Computed properties of KLaTiRuO6 (P4mm)

KLaTiRuO6 was built from NaLaSn2O6 (P4/mmm; itself made from SrTiO3 by substitution) by replacing Sn by Ru, then replacing Na by K, then making a 1 + 1 superlattice of Ru and Ti (001) planes.

Method
Structure relaxed by PBEsol in the program VASP. Relaxed separately: the machine-learned potential MACE-MPA-0.

Computing times, on virtual CPUs of a shared server
Method | k-points | One run
PBEsol (VASP) | 8×8×4 | not given
MS2 (GPAW) | 8×8×4 | 8.9 min on 6 CPUs
HSE06 (VASP) | 4×4×2 | not given
MACE-MPA-0 | n/a | under 1 s on 1 CPU
One run is the wall time to compute the 10-atom cell from scratch, at fixed geometry with those k-points, plus any analysis of its bands, orbitals and charges, which differs between methods.

A machine-learned potential finds that this structure, once disturbed, distorts and gains at least 6 meV per atom. The density of states is a broadened average over interpolated bands, and can be 20% or more from the value at the Fermi level itself.

Properties
Method | Formation energy (eV/atom) | Volume per atom (Å³) | Bulk modulus (GPa) | Density of states within 0.4 eV of E_F (states/eV per atom)
PBEsol | −2.516 | 11.81 | n/a | 0.34
MACE-MPA-0 | −2.530 | 12.48 | 172 | n/a

It has no band gap in PBEsol, and the states at the Fermi level are mainly Ru d and O p.

Stability
At 0 K, MACE-MPA-0 finds it unstable, with imaginary vibration in a supercell of 40 atoms (down to 114i cm⁻¹).

Structure
The crystal is tetragonal (P4mm). Its primitive cell in extended XYZ format, in Å:
10
Lattice="3.867 0 0 0 3.867 0 0 0 7.8966" pbc="T T T"
O 0 1.933 2.161
O 1.933 0 2.161
O 1.933 1.933 0.053
O 0 1.933 5.792
O 1.933 0 5.792
O 1.933 1.933 3.963
K 0 0 7.86
Ti 1.933 1.933 1.866
Ru 1.933 1.933 5.945
La 0 0 3.89